Computed properties of Al3PBiSb (P3m1)

This crystal was built from In3PAsSb (P3m1; itself made from InAs by substitution) by replacing In by Al, then replacing As by Bi.

Method
The geometry is from PBE (VASP, 520 eV cutoff) under symmetry constraints. Single-point runs followed with the hybrid PBEsol0 (PySCF). Values from the machine-learned potential PET-OMat-S and SCAN (VASP) follow a separate relaxation.

Computing times, on virtual CPUs of a shared server
Method | k-points | One run
PBE (VASP) | 7×7×3 | not given
SCAN (VASP) | 7×7×3 | not given
PBEsol0 (PySCF) | 4×4×2 | 15 min on 1 CPU
PET-OMat-S | n/a | under 1 s on 1 CPU
One run is the wall time to compute the 6-atom cell from scratch, at fixed geometry with those k-points, plus any analysis of its bands, orbitals and charges, which differs between methods.

Spin-orbit coupling is left out of the properties listed below, though the crystal holds Bi. The formation energy's elemental references include orthorhombic P.

Properties
Property | PBE | PBEsol0 | PET-OMat-S | SCAN
Band gap (eV) | 0.00 | 0.81 | n/a | n/a
Formation energy (eV/atom) | −0.145 | n/a | −0.129 | −0.199
Volume per atom (Å³) | 27.76 | n/a | 27.84 | 27.02
Bulk modulus (GPa) | 52 | n/a | 51 | 59
Shear modulus (GPa) | 27 | n/a | 28 | 33
Debye temperature from elasticity (K) | 272 | n/a | 277 | 298
Highest TO phonon at Γ (cm⁻¹) | 402 | n/a | 401 | n/a

It has no band gap in PBE.

Stability
At 0 K, PBE finds no imaginary vibration at the zone centre.

Structure
The crystal is trigonal (P3m1). Its primitive cell in POSCAR format:
Al3PBiSb
1.0
4.2751 0 0
-2.1376 3.7024 0
0 0 10.522
P Bi Al Sb
1 1 3 1
Direct
0.3333 0.6667 0.6634
0 0 0.9929
0 0 0.2547
0.6667 0.3333 0.6026
0.3333 0.6667 0.8901
0.6667 0.3333 0.3463